Computed properties of Cd4Mg3HgS4Se4 (P3m1)

Cd4Mg3HgS4Se4 was derived from CdZnSSe (P3m1; itself made from CdS by substitution) by replacing Zn by Mg, then replacing 25% of the Mg by Hg in an ordered pattern.

The geometry is from PBEsol (VASP, 450 eV cutoff) under symmetry constraints. Values from the machine-learned potential PET-OMat-S follow a separate relaxation.

Computing times, on virtual CPUs of a shared server
Method | k-points | One run
PBEsol (VASP) | 4×4×4 | 2.5 min on 4 CPUs
PET-OMat-S | n/a | under 1 s on 1 CPU
One run is the wall time to compute the 16-atom cell from scratch, at fixed geometry with those k-points, plus any analysis of its bands, orbitals and charges, which differs between methods.

Spin-orbit coupling is left out of the properties listed below, though the crystal holds Hg. The formation energy's elemental references include the S8 molecule.

data_Cd4Mg3HgS4Se4
_symmetry_space_group_name_H-M 'P3m1'
_symmetry_Int_Tables_number 156
_cell_length_a 8.361
_cell_length_b 8.361
_cell_length_c 6.801
_cell_angle_alpha 90
_cell_angle_beta 90
_cell_angle_gamma 120
loop_
_atom_site_label
_atom_site_fract_x
_atom_site_fract_y
_atom_site_fract_z
S1 0 0 0.1174
S2 0.5005 0.0011 0.1292
Hg1 0 0 0.4948
Mg1 0.5014 0.0028 0.4883
Se1 0.1721 0.3442 0.6217
Se2 0.6667 0.3333 0.6187
Cd1 0.1675 0.3351 0.0095
Cd2 0.6667 0.3333 0.0069

At 0 K, PET-OMat-S finds no imaginary vibration in a supercell of 32 atoms.

Property | Method and value
Band gap (eV) | PBEsol gives 1.16
Formation energy (eV/atom) | PBEsol gives −0.795, PET-OMat-S gives −0.824
Volume per atom (Å³) | PBEsol gives 25.74, PET-OMat-S gives 26.95
Bulk modulus (GPa) | PET-OMat-S gives 49

In PBEsol the gap is direct in this ordered cell; the valence edge is mainly Se p and S p; the conduction edge is mainly Cd s and S s.